Relaxed structures: Mg3ZnF8

One point defect at a time was put into Mg3ZnF8: F vacancy (site 2 of 4); Zn-on-Mg antisite (site 2 of 3); Mg vacancy (site 3 of 3). The perfect cell has 36 atoms. Its lattice was held, and the atoms relaxed.

Mg3ZnF8 (Pmmm), relaxed in PBE (GPAW):
{"group": "Pmmm", "cell": {"a": 3.113, "b": 6.674, "c": 6.687}, "sites": [["F", "2m", 0, 0.3038, 0], ["F", "2n", 0, 0.1924, 0.5], ["F", "2s", 0.5, 0, 0.196], ["F", "2t", 0.5, 0.5, 0.2993], ["Mg", "1a", 0, 0, 0], ["Mg", "1d", 0.5, 0, 0.5], ["Mg", "1f", 0.5, 0.5, 0], ["Zn", "1g", 0, 0.5, 0.5]]}

A neutral F vacancy (site 2 of 4) in Mg3ZnF8 (Pmmm), 36-atom cell, spin-polarized, relaxed in PBE (GPAW):
{"group": "Pmm2", "cell": {"a": 6.674, "b": 9.34, "c": 6.687}, "sites": [["F", "1b", 0, 0.5, 0.1984], ["F", "1b", 0, 0.5, 0.8074], ["F", "1d", 0.5, 0.5, 0.7028], ["F", "2e", 0.192, 0, 0.5039], ["F", "2e", 0.3037, 0, 0.9947], ["F", "2g", 0, 0.1654, 0.1966], ["F", "2g", 0, 0.1692, 0.8062], ["F", "2h", 0.5, 0.1648, 0.2974], ["F", "2h", 0.5, 0.1731, 0.6975], ["F", "4i", 0.1914, 0.3339, 0.4982], ["F", "4i", 0.3053, 0.3367, 0.0105], ["Mg", "1a", 0, 0, 0.9991], ["Mg", "1b", 0, 0.5, 0.5029], ["Mg", "1d", 0.5, 0.5, 0.9915], ["Mg", "2g", 0, 0.1666, 0.5011], ["Mg", "2g", 0, 0.3337, 0.0044], ["Mg", "2h", 0.5, 0.1667, 0.9971], ["Zn", "1c", 0.5, 0, 0.5059], ["Zn", "2h", 0.5, 0.3439, 0.4803]]}

A neutral Zn-on-Mg antisite (site 2 of 3) in Mg3ZnF8 (Pmmm), 36-atom cell, relaxed in PBE (GPAW):
{"group": "Pmmm", "cell": {"a": 6.674, "b": 6.687, "c": 9.34}, "sites": [["F", "2i", 0.3071, 0, 0], ["F", "2k", 0.1922, 0.5, 0], ["F", "2n", 0, 0.1961, 0.5], ["F", "2p", 0.5, 0.2992, 0.5], ["F", "4u", 0, 0.1983, 0.1709], ["F", "4v", 0.5, 0.2994, 0.1668], ["F", "4w", 0.3038, 0, 0.3338], ["F", "4x", 0.1927, 0.5, 0.3337], ["Mg", "1d", 0.5, 0, 0.5], ["Mg", "1g", 0, 0.5, 0.5], ["Mg", "2q", 0, 0, 0.3345], ["Mg", "2r", 0, 0.5, 0.1669], ["Mg", "2s", 0.5, 0, 0.1681], ["Zn", "1a", 0, 0, 0], ["Zn", "1f", 0.5, 0.5, 0], ["Zn", "2t", 0.5, 0.5, 0.3335]]}

A neutral Mg vacancy (site 3 of 3) in Mg3ZnF8 (Pmmm), 36-atom cell, spin-polarized, relaxed in PBE (GPAW):
{"group": "Pmmm", "cell": {"a": 6.674, "b": 6.687, "c": 9.34}, "sites": [["F", "2i", 0.3044, 0, 0], ["F", "2k", 0.1934, 0.5, 0], ["F", "2n", 0, 0.1668, 0.5], ["F", "2p", 0.5, 0.3006, 0.5], ["F", "4u", 0, 0.1965, 0.1636], ["F", "4v", 0.5, 0.2994, 0.1649], ["F", "4w", 0.3052, 0, 0.3307], ["F", "4x", 0.2117, 0.5, 0.3222], ["Mg", "1a", 0, 0, 0], ["Mg", "1d", 0.5, 0, 0.5], ["Mg", "2q", 0, 0, 0.3234], ["Mg", "2r", 0, 0.5, 0.1717], ["Mg", "2s", 0.5, 0, 0.1665], ["Zn", "1f", 0.5, 0.5, 0], ["Zn", "2t", 0.5, 0.5, 0.3323]]}
